Pb3CdSe2S2 (R3m)

This crystal was derived from Pb3CdSe4 (R-3m) by making a 2 + 2 superlattice of Se and S (0001) planes (on the ordered crystal's own axes).

Structure relaxed by PBEsol in the program VASP. Also run on that structure: the hybrid PBE0 (VASP) and PBE (Quantum ESPRESSO). Relaxed separately: the machine-learned potential PET-OMat-S.

Computing times, on virtual CPUs of a shared server
Method | k-points | One run
PBEsol (VASP) | 7×7×7 | not given
PBE (Quantum ESPRESSO) | 7×7×7 | 5.4 min on 4 CPUs
PBE0 (VASP) | 4×4×4 | not given
PET-OMat-S | n/a | under 1 s on 1 CPU
One run is the wall time to compute the 8-atom cell from scratch, at fixed geometry with those k-points, plus any analysis of its bands, orbitals and charges, which differs between methods.

Spin-orbit coupling is left out of the properties listed below, though the crystal holds Pb. The formation energy's elemental references include the S8 molecule.

The crystal is trigonal (R3m). Its primitive cell in extended XYZ format, in Å:
8
Lattice="4.1611 0 0 -2.0805 3.6036 0 2.0805 -1.2012 13.562" pbc="T T T"
S 0 2.402 8.617
S 2.081 1.201 12.048
Se 2.081 1.201 1.39
Se 4.161 0 5.078
Cd 0 2.402 13.432
Pb 0 2.402 3.244
Pb 2.081 1.201 6.909
Pb 4.161 0 10.31

Cd has 3 S at 2.77 and 3 Se at 2.84 Å.

Property | Method and value
Band gap (eV) | PBEsol gives 0.40, PBE0 gives 1.48, PBE gives 0.50
Formation energy (eV/atom) | PBEsol gives −0.523, PET-OMat-S gives −0.531
Volume per atom (Å³) | PBEsol gives 25.42, PET-OMat-S gives 26.84
Bulk modulus (GPa) | PET-OMat-S gives 51
Harmonic-mean electron mass (m_e) | PBEsol gives 0.142
Harmonic-mean hole mass (m_e) | PBEsol gives 0.25

In PBEsol the gap is direct; the valence edge is mainly Se p, S p and Pb s. mBJ in the program VASP has no result, as it failed a test of convergence.

At 0 K, PET-OMat-S finds no imaginary vibration in a supercell of 32 atoms.